Relaxed structures: NpSi2

In NpSi2, every Np atom was replaced by Y, La or Ce. Each began in the structure of NpSi2, and the atoms and the lattice relaxed within its symmetry.

LaSi2 (I41/amd), relaxed in PBEsol:
{"group": "I4_1/amd", "origin": 2, "cell": {"a": 4.238, "c": 14.02}, "sites": [["La", "4a", 0, 0.25, 0.875], ["Si", "8e", 0, 0.25, 0.2909]]}

CeSi2 (I41/amd), relaxed in PBEsol:
{"group": "I4_1/amd", "origin": 2, "cell": {"a": 4.046, "c": 14.065}, "sites": [["Ce", "4b", 0, 0.25, 0.375], ["Si", "8e", 0, 0.25, 0.7918]]}

YSi2 (C2/c), held on the lattice of NpSi2, relaxed in PBEsol:
{"group": "C2/c", "cell": {"a": 5.487, "b": 5.481, "c": 7.52, "beta": 110.86}, "sites": [["Si", "8f", 0.0826, 0.3745, 0.9146], ["Y", "4e", 0, 0.1246, 0.25]]}
